Relaxed structures: Au2In

In Au2In, every Au atom was replaced by Ni, Cu or Ag. Each began in the structure of Au2In, and the atoms and the lattice relaxed within its symmetry.

Au2In (P63/mmc), unstable to distortion according to a learned potential, relaxed in WC (SIESTA):
{"group": "P6_3/mmc", "cell": {"a": 4.747, "c": 5.737}, "sites": [["Au", "2a", 0, 0, 0], ["Au", "2d", "1/3", "2/3", 0.75], ["In", "2c", "1/3", "2/3", 0.25]]}

Ni2In (P63/mmc), unstable to distortion according to a learned potential, relaxed in WC (SIESTA):
{"group": "P6_3/mmc", "cell": {"a": 4.261, "c": 5.174}, "sites": [["In", "2c", "1/3", "2/3", 0.25], ["Ni", "2a", 0, 0, 0], ["Ni", "2d", "1/3", "2/3", 0.75]]}

Cu2In (P63/mmc), unstable to distortion according to a learned potential, relaxed in PBE (VASP):
{"group": "P6_3/mmc", "cell": {"a": 4.471, "c": 5.393}, "sites": [["Cu", "2a", 0, 0, 0], ["Cu", "2d", "1/3", "2/3", 0.75], ["In", "2c", "1/3", "2/3", 0.25]]}

Cu2In (P63/mmc), unstable to distortion according to a learned potential, relaxed in WC (SIESTA):
{"group": "P6_3/mmc", "cell": {"a": 4.394, "c": 5.302}, "sites": [["Cu", "2a", 0, 0, 0], ["Cu", "2d", "1/3", "2/3", 0.75], ["In", "2c", "1/3", "2/3", 0.25]]}

Ag2In (P63/mmc), unstable to distortion according to a learned potential, relaxed in WC (SIESTA):
{"group": "P6_3/mmc", "cell": {"a": 4.731, "c": 5.747}, "sites": [["Ag", "2a", 0, 0, 0], ["Ag", "2d", "1/3", "2/3", 0.75], ["In", "2c", "1/3", "2/3", 0.25]]}

Cu2In (P63/mmc), held on the lattice of Au2In, relaxed in PBE (VASP):
{"group": "P6_3/mmc", "cell": {"a": 4.833, "c": 5.834}, "sites": [["Cu", "2a", 0, 0, 0], ["Cu", "2d", "1/3", "2/3", 0.75], ["In", "2c", "1/3", "2/3", 0.25]]}

Cu2In (P63/mmc), held on the lattice of Au2In, relaxed in WC (SIESTA):
{"group": "P6_3/mmc", "cell": {"a": 4.746, "c": 5.737}, "sites": [["Cu", "2a", 0, 0, 0], ["Cu", "2d", "1/3", "2/3", 0.75], ["In", "2c", "1/3", "2/3", 0.25]]}
